Crystal record: BiGa3Te6 (R3m)

This crystal was derived from BiSb3Te6 (R3m) by replacing Sb by Ga.

How was it computed?
The geometry is from r2SCAN+rVV10 (our DFT code, 500 eV cutoff) under symmetry constraints. Single-point runs followed with TASK (VASP). Values from rVV10 (our DFT code) follow a separate relaxation.

Computing times, on virtual CPUs of a shared AMD EPYC server
Method | k-points | One run
r2SCAN+rVV10 (our DFT code) | 8×8×8 | 2 min on 2 CPUs
rVV10 (our DFT code) | 8×8×8 | 2.5 min on 1 CPU
r2SCAN+rVV10 (our DFT code, second run) | 8×8×8 | 2 min on 2 CPUs
TASK (VASP) | 8×8×8 | not given
HSE06 (our DFT code) | 5×5×5 | 62 s on 8 CPUs
One run is the wall time to compute the 10-atom cell from scratch, at fixed geometry with those k-points, plus any analysis of its bands, orbitals and charges, which differs between methods.

TASK is a meta-GGA for band gaps, whose exchange depends strongly on the kinetic energy density, with LDA correlation. The density of states is a broadened average over interpolated bands, and can be 20% or more from the value at the Fermi level itself.

Where are the atoms?
Trigonal, R3m (No. 160, hexagonal axes), with a = 4.106 Å, c = 58.960 Å
Ga 3a (0, 0, 0.1048), 3a (0, 0, 0.5005), 3a (0, 0, 0.5972)
Te 3a (0, 0, 0.1903), 3a (0, 0, 0.2948), 3a (0, 0, 0.4148), 3a (0, 0, 0.6970), 3a (0, 0, 0.8025), 3a (0, 0, 0.9073)
Bi 3a (0, 0, 0.9988)

What does the calculation predict?
Property | r2SCAN+rVV10 | rVV10 | TASK
Formation energy (eV/atom) | −0.207 | −0.151 | n/a
Volume per atom (Å³) | 28.70 | 30.02 | n/a
Density of states at E_F (states/eV per atom) | 0.31 | 0.38 | 0.23
Highest phonon at Γ (cm⁻¹) | 182 | 155 | n/a

It has no band gap in r2SCAN+rVV10, and the states at the Fermi level are mainly Te p.

What is known of its stability?
At 0 K, r2SCAN+rVV10 finds it unstable, with imaginary vibration at the zone centre (down to 71i cm⁻¹).